Monoclinic Ti3CN2 from first principles

The starting structure is that of TiN (Fm-3m), with 1/3 of the N replaced by C in one ordered arrangement.

VASP relaxed the cell in PBEsol, with PBE PAW potentials (C, N, Ti_sv), a 520 eV cutoff, Gaussian smearing of 0.1 eV. A copy was also relaxed with the machine-learned potential PET-OMat-S.

Computing times, on virtual CPUs of a shared server
Method | k-points | One run
PBEsol (VASP) | 10×10×10 | 2.4 min on 12 CPUs
r2SCAN (VASP) | 10×10×10 | 3.8 min on 16 CPUs
PET-OMat-S | n/a | under 1 s on 1 CPU
One run is the wall time to compute the 12-atom cell from scratch, at fixed geometry with those k-points, plus any analysis of its bands, orbitals and charges, which differs between methods.

The density of states is a broadened average over interpolated bands, and can be 20% or more from the value at the Fermi level itself. The formation energy's elemental references include diamond-cubic C.

data_Ti3CN2
_symmetry_space_group_name_H-M 'C2/m'
_symmetry_Int_Tables_number 12
_cell_length_a 15.556
_cell_length_b 2.996
_cell_length_c 5.185
_cell_angle_alpha 90
_cell_angle_beta 109.47
_cell_angle_gamma 90
loop_
_atom_site_label
_atom_site_fract_x
_atom_site_fract_y
_atom_site_fract_z
C1 0.0844 0 0.2518
N1 0.7491 0 0.2474
N2 0.4161 0 0.2502
Ti1 0.1659 0 0.0003
Ti2 0 0.5 0
Ti3 0.3338 0 0.5006
Ti4 0 0 0.5

At 0 K, PET-OMat-S finds no imaginary vibration in a supercell of 48 atoms.

Method | Formation energy (eV/atom) | Volume per atom (Å³) | Bulk modulus (GPa) | Density of states within 0.4 eV of E_F (states/eV per atom)
PBEsol | −1.637 | 9.49 | n/a | 0.35
PET-OMat-S | −1.507 | 9.80 | 255 | n/a

It has no band gap in PBEsol, and the states at the Fermi level are mainly Ti d.

A sample of this composition has been made, with a cell that fits Fm-3m (Kickinger, 2018).